Relaxed structures: ScBiFe2O6

The amount of Co in ScBiFe2O6 was varied, by putting it in place of one Fe atom (site 2 of 2) in cells of 70, 40 and 20 atoms. In each cell the atoms and the lattice relaxed.

ScBiFe2O6 (R3), spin-polarized, relaxed in r2SCAN:
{"group": "R3", "cell": {"a": 5.398, "c": 14.023}, "sites": [["Bi", "3a", 0, 0, 0.4971], ["Fe", "3a", 0, 0, 0.2243], ["Fe", "3a", 0, 0, 0.7209], ["O", "9b", 0.0387, 0.3466, 0.2849], ["O", "9b", 0.0907, 0.736, 0.7826], ["Sc", "3a", 0, 0, 0.0091]]}

Co substituting for Fe (site 2 of 2) in ScBiFe2O6 (R3), 7.14% Co, spin-polarized, relaxed in r2SCAN:
{"group": "R3", "cell": {"a": 14.245, "c": 13.966}, "sites": [["Bi", "3a", 0, 0, 0.5053], ["Bi", "9b", 0.0475, 0.2338, 0.1718], ["Bi", "9b", 0.142, 0.7138, 0.5036], ["Co", "3a", 0, 0, 0.2911], ["Fe", "3a", 0, 0, 0.7769], ["Fe", "9b", 0.0471, 0.2388, 0.4418], ["Fe", "9b", 0.0485, 0.2394, 0.9464], ["Fe", "9b", 0.1431, 0.7138, 0.7759], ["Fe", "9b", 0.1434, 0.7155, 0.2793], ["O", "9b", 0.0125, 0.8913, 0.22], ["O", "9b", 0.0132, 0.3341, 0.0462], ["O", "9b", 0.018, 0.7067, 0.2167], ["O", "9b", 0.034, 0.5583, 0.0481], ["O", "9b", 0.0471, 0.5839, 0.3813], ["O", "9b", 0.0601, 0.1239, 0.8845], ["O", "9b", 0.0604, 0.5714, 0.7145], ["O", "9b", 0.0657, 0.8867, 0.55], ["O", "9b", 0.1078, 0.3627, 0.5499], ["O", "9b", 0.1243, 0.0291, 0.3778], ["O", "9b", 0.1436, 0.0612, 0.7156], ["O", "9b", 0.1556, 0.0465, 0.0494], ["O", "9b", 0.1612, 0.4195, 0.2144], ["O", "9b", 0.1631, 0.3658, 0.8839], ["Sc", "3a", 0, 0, 0.9923], ["Sc", "9b", 0.0478, 0.2384, 0.6571], ["Sc", "9b", 0.1448, 0.713, 0.9909]]}

Co substituting for Fe (site 2 of 2) in ScBiFe2O6 (R3), 7.14% Co, spin-polarized, relaxed in PBEsol (doubtful):
{"group": "R3", "cell": {"a": 13.942, "c": 13.576}, "sites": [["Bi", "3a", 0, 0, 0.5099], ["Bi", "9b", 0.0478, 0.2369, 0.1792], ["Bi", "9b", 0.1429, 0.7144, 0.5119], ["Co", "3a", 0, 0, 0.2905], ["Fe", "3a", 0, 0, 0.779], ["Fe", "9b", 0.0475, 0.2384, 0.4456], ["Fe", "9b", 0.0479, 0.2383, 0.9563], ["Fe", "9b", 0.1428, 0.7148, 0.779], ["Fe", "9b", 0.1429, 0.714, 0.2896], ["O", "9b", 0.0077, 0.8879, 0.2163], ["O", "9b", 0.0149, 0.6408, 0.8821], ["O", "9b", 0.0199, 0.3337, 0.0409], ["O", "9b", 0.0271, 0.5516, 0.0421], ["O", "9b", 0.048, 0.5909, 0.375], ["O", "9b", 0.0537, 0.1269, 0.8823], ["O", "9b", 0.0643, 0.8798, 0.5484], ["O", "9b", 0.0674, 0.5713, 0.7089], ["O", "9b", 0.1015, 0.3655, 0.5484], ["O", "9b", 0.1237, 0.0291, 0.376], ["O", "9b", 0.1429, 0.0675, 0.7083], ["O", "9b", 0.1596, 0.3554, 0.8823], ["O", "9b", 0.1622, 0.0471, 0.0422], ["O", "9b", 0.1683, 0.4219, 0.2155], ["Sc", "3a", 0, 0, 0.9936], ["Sc", "9b", 0.047, 0.2379, 0.6595], ["Sc", "9b", 0.1429, 0.7136, 0.9936]]}

Co substituting for Fe (site 2 of 2) in ScBiFe2O6 (R3), 12.5% Co, spin-polarized, relaxed in r2SCAN:
{"group": "R3", "cell": {"a": 10.745, "c": 13.924}, "sites": [["Bi", "3a", 0, 0, 0.4943], ["Bi", "9b", 0.0038, 0.5024, 0.4946], ["Co", "3a", 0, 0, 0.7094], ["Fe", "3a", 0, 0, 0.2249], ["Fe", "9b", 0.1662, 0.3346, 0.557], ["Fe", "9b", 0.1662, 0.8328, 0.0535], ["O", "9b", 0.0059, 0.8187, 0.9525], ["O", "9b", 0.0079, 0.3206, 0.9514], ["O", "9b", 0.0111, 0.715, 0.4524], ["O", "9b", 0.0117, 0.2151, 0.4504], ["O", "9b", 0.0183, 0.8612, 0.6219], ["O", "9b", 0.0344, 0.1563, 0.116], ["O", "9b", 0.1705, 0.0431, 0.7807], ["O", "9b", 0.1732, 0.1554, 0.2863], ["Sc", "3a", 0, 0, 0.0089], ["Sc", "9b", 0.1674, 0.3366, 0.3424]]}

Co substituting for Fe (site 2 of 2) in ScBiFe2O6 (R3), 12.5% Co, spin-polarized, relaxed in PBEsol (doubtful):
{"group": "R3", "cell": {"a": 10.538, "c": 13.572}, "sites": [["Bi", "3a", 0, 0, 0.4892], ["Bi", "9b", 0.0019, 0.5006, 0.4875], ["Co", "3a", 0, 0, 0.7089], ["Fe", "3a", 0, 0, 0.2216], ["Fe", "9b", 0.0004, 0.4999, 0.2212], ["Fe", "9b", 0.1664, 0.833, 0.0439], ["O", "9b", 0.0024, 0.2161, 0.4523], ["O", "9b", 0.0045, 0.7162, 0.4508], ["O", "9b", 0.0102, 0.8145, 0.9575], ["O", "9b", 0.0103, 0.3126, 0.9587], ["O", "9b", 0.0179, 0.8614, 0.6236], ["O", "9b", 0.0472, 0.164, 0.1182], ["O", "9b", 0.1712, 0.0478, 0.7833], ["O", "9b", 0.1765, 0.1465, 0.2925], ["Sc", "3a", 0, 0, 0.0071], ["Sc", "9b", 0.1661, 0.3339, 0.34]]}
